As3PS6 (Pm)

This crystal was modelled from As2Te3 (R-3m) by replacing 25% of the As by P in an ordered pattern, then replacing Te by S.

Method
The geometry is from r2SCAN+D3(BJ) (our DFT code, 500 eV cutoff) under symmetry constraints. Values from the hybrid HSE06+D3(BJ) (VASP) and rVV10 (our DFT code) follow a separate relaxation.

Computing times, on virtual CPUs of a shared AMD EPYC server
Method | k-points | One run
r2SCAN+D3(BJ) (our DFT code) | 7×4×3 | 53 s on 1 CPU
r2SCAN+D3(BJ) (VASP) | 7×4×3 | not given
rVV10 (our DFT code) | 7×4×3 | 48 s on 1 CPU
r2SCAN (VASP) | 7×4×3 | not given
HSE12s (VASP) | 4×2×2 | not given
HSE06+D3(BJ) (VASP) | 5×3×2 | not given
One run is the wall time to compute the 10-atom cell from scratch, at fixed geometry with those k-points, plus any analysis of its bands, orbitals and charges, which differs between methods. Semilocal runs correct the energies, forces and stresses of HSE06+D3(BJ) (VASP) for a coarse k-mesh, and a single run's time leaves them out.

The formation energy's elemental references include orthorhombic P and the S8 molecule. HSE06+D3(BJ) (VASP): In tests on layered crystals, this functional made a layer's own lattice about 1% too small, and put the layers about 3% too close. The HSE06+D3(BJ) k-mesh is coarse, which can put its gap about 0.05 eV off.

Structure
The crystal is monoclinic (Pm). Its primitive cell in POSCAR format:
As3PS6
1.0
-1.7419 -3.0171 0
-5.9893 3.4579 0.0236
2.0242 -1.1687 -9.1086
P As S
1 3 6
Direct
0.5 0.091 0.7707
0 0.6659 0.8345
0.5 0.8389 0.1646
0 0.3962 0.2253
0 0.9642 0.9999
0.5 0.5392 0.9958
0 0.7329 0.3247
0.5 0.3107 0.363
0 0.1819 0.6496
0.5 0.7791 0.672

Stability
At 0 K, r2SCAN+D3(BJ) finds no imaginary vibration at the zone centre, though the machine-learned potential PET-OMat-S+D3(BJ) finds almost no stiffness against one strain.

Properties
Property | r2SCAN+D3(BJ) | HSE06+D3(BJ) | rVV10
Band gap (eV) | 0.77 | 1.20 | 0.45
Formation energy (eV/atom) | −0.148 | −0.142 | −0.197
Volume per atom (Å³) | 21.93 | 20.82 | 22.08
Bulk modulus (GPa) | n/a | n/a | 28
Harmonic-mean electron mass (m_e) | 0.305 | 0.287 | 0.292

In r2SCAN+D3(BJ) the gap is indirect; the valence edge is mainly S p; the conduction edge is mainly P p and As p.